Cubic ScMoCr4 from first principles

The starting structure is a calculated one from the Alexandria database (agm003204435).

Our DFT code relaxed the cell in r2SCAN, with our DFT code's soft PAW datasets, plane waves to 500 eV, Gaussian smearing of 0.1 eV. That geometry also served for AM05+SOC (VASP). A copy was also relaxed with the hybrid HSE06 (our DFT code) and PBEsol (our DFT code).

Computing times, on virtual CPUs of a shared AMD EPYC server
Method | k-points | One run
r2SCAN (our DFT code) | 9×9×9 | 31 s on 1 CPU
r2SCAN (VASP) | 9×9×9 | not given
PBEsol (our DFT code) | 9×9×9 | 22 s on 1 CPU
AM05+SOC (VASP) | 9×9×9 | not given
r2SCAN+rVV10 (VASP) | 9×9×9 | not given
OFR2 (VASP) | 9×9×9 | not given
HSE06 (our DFT code) | 7×7×7 | 34 s on 4 CPUs
HISS (our DFT code) | 7×7×7 | 37 s on 4 CPUs
RPA@r2SCAN (VASP) | n/a | not given
One run is the wall time to compute the 6-atom cell from scratch, at fixed geometry with those k-points, plus any analysis of its bands, orbitals and charges, which differs between methods. The RPA's time for a cell covers about twenty starts of its program, on the primitive cell and several k-meshes, which count as one run.

The properties listed below are for a state with no moment on Cr. HSE06 tends to make a metal's bands too wide and its moments too large, so a GGA is often nearer to measurement. The density of states is a broadened average over interpolated bands, and can be 20% or more from the value at the Fermi level itself.

The crystal is cubic (F-43m). Its primitive cell in POSCAR format:
ScMoCr4
1.0
0 3.4451 3.4451
3.4451 0 3.4451
3.4451 3.4451 0
Sc Cr Mo
1 4 1
Direct
0 0 0
0.3753 0.874 0.3753
0.3753 0.3753 0.874
0.3753 0.3753 0.3753
0.874 0.3753 0.3753
0.75 0.75 0.75

Property | Method and value
Formation energy (eV/atom) | r2SCAN gives 0.247, HSE06 gives 0.819, PBEsol gives 0.042
Volume per atom (Å³) | r2SCAN gives 13.63, HSE06 gives 13.37, PBEsol gives 13.36
Bulk modulus (GPa) | HSE06 gives 234, PBEsol gives 220
Density of states at E_F (states/eV per atom) | r2SCAN gives 0.59, HSE06 gives 0.42, PBEsol gives 0.67, AM05+SOC gives 0.69
Shear modulus (GPa) | PBEsol gives 80
Debye temperature from elasticity (K) | PBEsol gives 468
Highest phonon at Γ (cm⁻¹) | r2SCAN gives 403, PBEsol gives 414

It has no band gap in r2SCAN, and the states at the Fermi level are mainly Cr d. It has none in HSE06 or HISS either.

At 0 K, r2SCAN finds no imaginary vibration at the zone centre. In r2SCAN it is unstable against its elements. The RPA's numerical error is about 5 meV per atom in a crystal with a clear gap and 15 in one without, or at times three times that, so it doesn't resolve smaller differences. Its formation energies count from magnetic elements whose own energies can be 0.1 to 0.2 eV per atom off. In RPA@r2SCAN (VASP), at the r2SCAN geometry, this crystal's formation energy from the elements is 0.034 eV/atom.